Crystal record: K2FeC2O6 (Fdd2)

The starting structure is that of K2CuC2O6 (Fdd2), with Cu replaced by Fe.

VASP relaxed the atoms and the lattice in PBE+U, with PBE PAW potentials (C, O, K_sv, Fe_pv), a 520 eV cutoff, Gaussian smearing of 0.05 eV, U = 5.3 eV on Fe d and 4×4×4 k-points along the computed cell's own vectors. r2SCAN was run once at that geometry, with no U, from the same starting spins. The spins are collinear and spin–orbit coupling is left out, so no moment has an orbital part. An atom's moment is the part within a sphere round it, so the atoms' moments needn't add up to the cell's. In a test, such moments on V to Ni lay typically 0.2 to 0.4 μB from measured ordered moments. In a test, a search of spin orders like the one below ended with antiparallel spins for three in four known antiferromagnets, and with parallel ones for seven in eight ferromagnets.

Computing times, on virtual CPUs of a shared Intel Xeon server
Method | k-points | Work | Runs | Total CPU time
PBE+U (VASP) | 4×4×4 | 1 cell of 22 atoms, relaxed | 8 | 4.2 h
r2SCAN (VASP) | 4×4×4 | 1 cell of 22 atoms, fixed geometry | 1 | 58 min
A total includes any relaxation, mostly from another method's geometry, and further runs for band edges, spin states, other properties or references, whose cells and meshes can differ.

The PBE+U formation energy is against the pure elements, each relaxed by the same method but with no U on Fe. It includes the fitted corrections of Wang et al. (2021) that the Materials Project uses: −0.687 eV for each O and −2.256 eV for each Fe. In a test on known compounds, such values lay typically 0.05 eV per atom from measured enthalpies, and over 0.18 in one case of ten. It doesn't show whether the crystal is stable against other compounds.

The crystal is orthorhombic (Fdd2). Its 22-atom cell in extended XYZ format, in Å:
22
Lattice="0 0 6.7698 -5.9375 0 -3.3849 0 -8.7656 -3.3849" pbc="T T T"
C -0.866 -6.433 2.051
C -5.072 -2.333 2.051
C -2.103 -2.05 0.358
C -3.835 -6.716 0.358
O -0.965 -6.784 3.294
O -4.972 -1.982 -3.476
O -2.003 -2.401 1.601
O -3.934 -6.364 1.601
O -1.131 -5.221 1.66
O -4.806 -3.545 1.66
O -1.838 -0.838 -0.033
O -4.1 -7.928 -0.033
O -0.447 -7.331 1.193
O -5.49 -1.434 1.193
O -2.521 -2.948 -0.499
O -3.416 -5.817 -0.499
K -0.607 -5.555 -1.121
K -5.33 -3.211 -1.121
K -2.362 -1.172 3.957
K -3.576 -7.594 -2.813
Fe 0 0 6.161
Fe -2.969 -4.383 1.084

Spin moments in μB, in the same order of atoms:
PBE+U: 0.00 0.00 0.00 0.00 0.02 0.02 −0.02 −0.02 −0.01 −0.01 0.01 0.01 0.02 0.02 −0.02 −0.02 0.00 0.00 0.00 0.00 3.73 −3.73
r2SCAN: −0.01 −0.01 0.01 0.01 0.03 0.03 −0.03 −0.03 −0.03 −0.03 0.03 0.03 0.04 0.04 −0.04 −0.04 0.00 0.00 0.00 0.00 3.61 −3.61

Property | Method and value
Net spin moment of the 22-atom cell | PBE+U gives 0.00 μB, r2SCAN gives 0.00 μB
Formation energy | PBE+U gives −1.982 eV/atom
Volume | PBE+U gives 16.02 Å³ per atom

In PBE+U the state given has antiparallel spins that cancel, and a gap at the computed k-points. Its spins started with sizes of 5 μB on Fe. The crystal was first relaxed from a start with parallel spins, and one other pattern of signs was then tried at that geometry. That lay 1 meV per atom of Fe below the first state, so it was relaxed in its turn and is the one given. The first had parallel spins, with a net moment of 8.00 μB for this cell. So small a difference leaves the true order open. The relaxation kept the symmetry of the atoms and their starting spins. Any distortions of under 0.02 Å were then averaged out.